Relaxed structures: SrHfO3

In SrHfO3, one Hf atom in 6 was replaced by Na, Ag or Cd. All runs used one cell of 30 atoms, in which the atoms and the lattice relaxed.

Na substituting for Hf in SrHfO3 (I4/mcm), 1 in 6, spin-polarized, relaxed in r2SCAN (VASP):
{"group": "I4/m", "cell": {"a": 5.692, "c": 25.514}, "sites": [["Hf", "2b", 0, 0, 0.5], ["Hf", "4e", 0, 0, 0.1667], ["Hf", "4e", 0, 0, 0.3304], ["Na", "2a", 0, 0, 0], ["O", "4e", 0, 0, 0.0888], ["O", "4e", 0, 0, 0.2506], ["O", "4e", 0, 0, 0.4175], ["O", "8h", 0.0842, 0.6416, 0.5], ["O", "16i", 0.1984, 0.2991, 0.3309], ["Sr", "4d", 0, 0.5, 0.25], ["Sr", "8g", 0, 0.5, 0.0917]]}

Na substituting for Hf in SrHfO3 (I4/mcm), 1 in 6, spin-polarized, relaxed in PBEsol (Quantum ESPRESSO) (doubtful):
{"group": "I4/m", "cell": {"a": 5.672, "c": 25.487}, "sites": [["Hf", "2b", 0, 0, 0.5], ["Hf", "4e", 0, 0, 0.1668], ["Hf", "4e", 0, 0, 0.3307], ["Na", "2a", 0, 0, 0], ["O", "4e", 0, 0, 0.0885], ["O", "4e", 0, 0, 0.2506], ["O", "4e", 0, 0, 0.4171], ["O", "8h", 0.0785, 0.6407, 0.5], ["O", "16i", 0.1915, 0.3062, 0.331], ["Sr", "4d", 0, 0.5, 0.25], ["Sr", "8g", 0, 0.5, 0.0915]]}

Ag substituting for Hf in SrHfO3 (I4/mcm), 1 in 6, spin-polarized, relaxed in r2SCAN (VASP):
{"group": "I4/m", "cell": {"a": 5.741, "c": 24.609}, "sites": [["Ag", "2a", 0, 0, 0], ["Hf", "2b", 0, 0, 0.5], ["Hf", "4e", 0, 0, 0.1662], ["Hf", "4e", 0, 0, 0.3336], ["O", "4e", 0, 0, 0.0817], ["O", "4e", 0, 0, 0.2491], ["O", "4e", 0, 0, 0.4163], ["O", "8h", 0.1929, 0.7018, 0.5], ["O", "16i", 0.1997, 0.7, 0.1666], ["Sr", "4d", 0, 0.5, 0.25], ["Sr", "8g", 0, 0.5, 0.0818]]}

Ag substituting for Hf in SrHfO3 (I4/mcm), 1 in 6, spin-polarized, relaxed in PBEsol (Quantum ESPRESSO):
{"group": "I4/m", "cell": {"a": 5.713, "c": 24.644}, "sites": [["Ag", "2a", 0, 0, 0], ["Hf", "2b", 0, 0, 0.5], ["Hf", "4e", 0, 0, 0.166], ["Hf", "4e", 0, 0, 0.3335], ["O", "4e", 0, 0, 0.0821], ["O", "4e", 0, 0, 0.2491], ["O", "4e", 0, 0, 0.4163], ["O", "8h", 0.1905, 0.6976, 0.5], ["O", "16i", 0.193, 0.6931, 0.1666], ["Sr", "4d", 0, 0.5, 0.25], ["Sr", "8g", 0, 0.5, 0.0821]]}

Cd substituting for Hf in SrHfO3 (I4/mcm), 1 in 6, spin-polarized, relaxed in r2SCAN (VASP):
{"group": "I4/m", "cell": {"a": 5.75, "c": 24.958}, "sites": [["Cd", "2a", 0, 0, 0], ["Hf", "2b", 0, 0, 0.5], ["Hf", "4e", 0, 0, 0.1676], ["Hf", "4e", 0, 0, 0.3331], ["O", "4e", 0, 0, 0.0861], ["O", "4e", 0, 0, 0.25], ["O", "4e", 0, 0, 0.416], ["O", "8h", 0.1655, 0.6869, 0.5], ["O", "16i", 0.2, 0.2992, 0.3322], ["Sr", "4d", 0, 0.5, 0.25], ["Sr", "8g", 0, 0.5, 0.0854]]}

Cd substituting for Hf in SrHfO3 (I4/mcm), 1 in 6, spin-polarized, relaxed in PBEsol (Quantum ESPRESSO) (doubtful):
{"group": "I4/m", "cell": {"a": 5.723, "c": 24.904}, "sites": [["Cd", "2a", 0, 0, 0], ["Hf", "2b", 0, 0, 0.5], ["Hf", "4e", 0, 0, 0.1672], ["Hf", "4e", 0, 0, 0.3332], ["O", "4e", 0, 0, 0.0856], ["O", "4e", 0, 0, 0.2499], ["O", "4e", 0, 0, 0.4161], ["O", "8h", 0.1708, 0.6877, 0.5], ["O", "16i", 0.1932, 0.306, 0.3324], ["Sr", "4d", 0, 0.5, 0.25], ["Sr", "8g", 0, 0.5, 0.0843]]}
